Relaxed structures: Al2B4N5As

In Al2B4N5As, one Al atom in 8 (site 2 of 2) was replaced by Zn, Ge or Cd. All runs used one cell of 48 atoms, in which the atoms and the lattice relaxed.

Al2B4N5As (R3), relaxed in PBEsol:
{"group": "R3", "cell": {"a": 4.984, "c": 15.128}, "sites": [["Al", "3a", 0, 0, 0.3394], ["Al", "3a", 0, 0, 0.9675], ["As", "3a", 0, 0, 0.1251], ["B", "3a", 0, 0, 0.6314], ["B", "9b", 0.006, 0.3776, 0.1762], ["N", "3a", 0, 0, 0.4719], ["N", "3a", 0, 0, 0.8304], ["N", "9b", 0.0538, 0.3668, 0.2852]]}

Zn substituting for Al (site 2 of 2) in Al2B4N5As (R3), 1 in 8, spin-polarized, relaxed in r2SCAN:
{"group": "R3", "cell": {"a": 10.001, "c": 15.111}, "sites": [["Al", "3a", 0, 0, 0.6601], ["Al", "9b", 0.0005, 0.5008, 0.0333], ["Al", "9b", 0.0007, 0.5001, 0.6623], ["As", "3a", 0, 0, 0.8696], ["As", "9b", 0.0007, 0.5, 0.8752], ["B", "3a", 0, 0, 0.3683], ["B", "9b", 0.0019, 0.5009, 0.3693], ["B", "9b", 0.0026, 0.8117, 0.8248], ["B", "9b", 0.0031, 0.3146, 0.8242], ["B", "9b", 0.0172, 0.8545, 0.4904], ["B", "9b", 0.1683, 0.1474, 0.1558], ["N", "3a", 0, 0, 0.1711], ["N", "3a", 0, 0, 0.5287], ["N", "9b", 0.0006, 0.5006, 0.5293], ["N", "9b", 0.0007, 0.5013, 0.1693], ["N", "9b", 0.026, 0.8445, 0.7146], ["N", "9b", 0.0263, 0.3421, 0.7149], ["N", "9b", 0.1494, 0.1393, 0.3811], ["N", "9b", 0.1505, 0.6838, 0.7151], ["Zn", "3a", 0, 0, 0.0237]]}

Zn substituting for Al (site 2 of 2) in Al2B4N5As (R3), 1 in 8, spin-polarized, relaxed in PBEsol:
{"group": "R3", "cell": {"a": 9.99, "c": 15.085}, "sites": [["Al", "3a", 0, 0, 0.6597], ["Al", "9b", 0.0006, 0.5009, 0.0326], ["Al", "9b", 0.001, 0.5003, 0.6619], ["As", "3a", 0, 0, 0.8693], ["As", "9b", 0.0007, 0.5001, 0.8748], ["B", "3a", 0, 0, 0.3677], ["B", "9b", 0.0016, 0.5006, 0.3689], ["B", "9b", 0.0027, 0.8112, 0.8245], ["B", "9b", 0.003, 0.3138, 0.8241], ["B", "9b", 0.0181, 0.8554, 0.4903], ["B", "9b", 0.1685, 0.1465, 0.1559], ["N", "3a", 0, 0, 0.1723], ["N", "3a", 0, 0, 0.5282], ["N", "9b", 0.0005, 0.5005, 0.5289], ["N", "9b", 0.0008, 0.5012, 0.1702], ["N", "9b", 0.0262, 0.8445, 0.7151], ["N", "9b", 0.0263, 0.3422, 0.7154], ["N", "9b", 0.1496, 0.1392, 0.3816], ["N", "9b", 0.1513, 0.6839, 0.7158], ["Zn", "3a", 0, 0, 0.0231]]}

Ge substituting for Al (site 2 of 2) in Al2B4N5As (R3), 1 in 8, spin-polarized, relaxed in r2SCAN:
{"group": "R3", "cell": {"a": 9.956, "c": 15.281}, "sites": [["Al", "3a", 0, 0, 0.6598], ["Al", "9b", 0.0001, 0.5002, 0.0329], ["Al", "9b", 0.1656, 0.3344, 0.9945], ["As", "3a", 0, 0, 0.8663], ["As", "9b", 0.1662, 0.3341, 0.2096], ["B", "3a", 0, 0, 0.3681], ["B", "9b", 0.0021, 0.3145, 0.8243], ["B", "9b", 0.0035, 0.8104, 0.8232], ["B", "9b", 0.0176, 0.8542, 0.4904], ["B", "9b", 0.1644, 0.1445, 0.1608], ["B", "9b", 0.1654, 0.3359, 0.7008], ["Ge", "3a", 0, 0, 0.0144], ["N", "3a", 0, 0, 0.177], ["N", "3a", 0, 0, 0.528], ["N", "9b", 0.0005, 0.5018, 0.1679], ["N", "9b", 0.0252, 0.3437, 0.7167], ["N", "9b", 0.0285, 0.8419, 0.7143], ["N", "9b", 0.1506, 0.1401, 0.3814], ["N", "9b", 0.1616, 0.6825, 0.7166], ["N", "9b", 0.1665, 0.8325, 0.8622]]}

Ge substituting for Al (site 2 of 2) in Al2B4N5As (R3), 1 in 8, spin-polarized, relaxed in PBEsol:
{"group": "R3", "cell": {"a": 9.949, "c": 15.243}, "sites": [["Al", "3a", 0, 0, 0.6593], ["Al", "9b", 0.1665, 0.3336, 0.3654], ["Al", "9b", 0.1668, 0.3355, 0.994], ["As", "3a", 0, 0, 0.8661], ["As", "9b", 0.1666, 0.3342, 0.2091], ["B", "3a", 0, 0, 0.3673], ["B", "9b", 0.0023, 0.314, 0.8242], ["B", "9b", 0.0034, 0.8099, 0.8231], ["B", "9b", 0.0187, 0.8553, 0.4901], ["B", "9b", 0.1652, 0.1443, 0.1603], ["B", "9b", 0.1654, 0.3358, 0.7005], ["Ge", "3a", 0, 0, 0.0153], ["N", "3a", 0, 0, 0.1768], ["N", "3a", 0, 0, 0.5276], ["N", "9b", 0.0003, 0.5011, 0.1691], ["N", "9b", 0.0255, 0.3443, 0.7169], ["N", "9b", 0.0286, 0.8421, 0.7153], ["N", "9b", 0.1502, 0.1404, 0.3823], ["N", "9b", 0.1611, 0.6825, 0.7171], ["N", "9b", 0.1667, 0.8326, 0.8618]]}

Cd substituting for Al (site 2 of 2) in Al2B4N5As (R3), 1 in 8, spin-polarized, relaxed in r2SCAN:
{"group": "R3", "cell": {"a": 10.042, "c": 15.253}, "sites": [["Al", "3a", 0, 0, 0.6575], ["Al", "9b", 0.1666, 0.3335, 0.3667], ["Al", "9b", 0.1673, 0.3349, 0.9969], ["As", "3a", 0, 0, 0.8603], ["As", "9b", 0.1653, 0.3335, 0.2093], ["B", "3a", 0, 0, 0.369], ["B", "9b", 0.0013, 0.81, 0.824], ["B", "9b", 0.0036, 0.3146, 0.8241], ["B", "9b", 0.0053, 0.5043, 0.3709], ["B", "9b", 0.0167, 0.8542, 0.4897], ["B", "9b", 0.1695, 0.1495, 0.157], ["Cd", "3a", 0, 0, 0.016], ["N", "3a", 0, 0, 0.1716], ["N", "3a", 0, 0, 0.5275], ["N", "9b", 0.0007, 0.5019, 0.1679], ["N", "9b", 0.0023, 0.502, 0.53], ["N", "9b", 0.0246, 0.8458, 0.7125], ["N", "9b", 0.028, 0.3426, 0.716], ["N", "9b", 0.1388, 0.6821, 0.7198], ["N", "9b", 0.1481, 0.1392, 0.3812]]}

Cd substituting for Al (site 2 of 2) in Al2B4N5As (R3), 1 in 8, spin-polarized, relaxed in PBEsol:
{"group": "R3", "cell": {"a": 10.028, "c": 15.225}, "sites": [["Al", "3a", 0, 0, 0.6571], ["Al", "9b", 0.0001, 0.5, 0.0327], ["Al", "9b", 0.1669, 0.3344, 0.9964], ["As", "3a", 0, 0, 0.8599], ["As", "9b", 0.1655, 0.3336, 0.209], ["B", "3a", 0, 0, 0.3684], ["B", "9b", 0.0015, 0.8094, 0.8235], ["B", "9b", 0.0034, 0.3138, 0.8241], ["B", "9b", 0.0049, 0.5038, 0.3707], ["B", "9b", 0.0176, 0.8552, 0.4895], ["B", "9b", 0.1697, 0.1485, 0.1572], ["Cd", "3a", 0, 0, 0.0157], ["N", "3a", 0, 0, 0.1725], ["N", "3a", 0, 0, 0.5269], ["N", "9b", 0.0009, 0.5018, 0.1687], ["N", "9b", 0.0021, 0.5017, 0.5295], ["N", "9b", 0.0249, 0.8459, 0.7132], ["N", "9b", 0.0278, 0.3427, 0.7165], ["N", "9b", 0.1395, 0.6821, 0.7205], ["N", "9b", 0.1484, 0.1391, 0.3816]]}
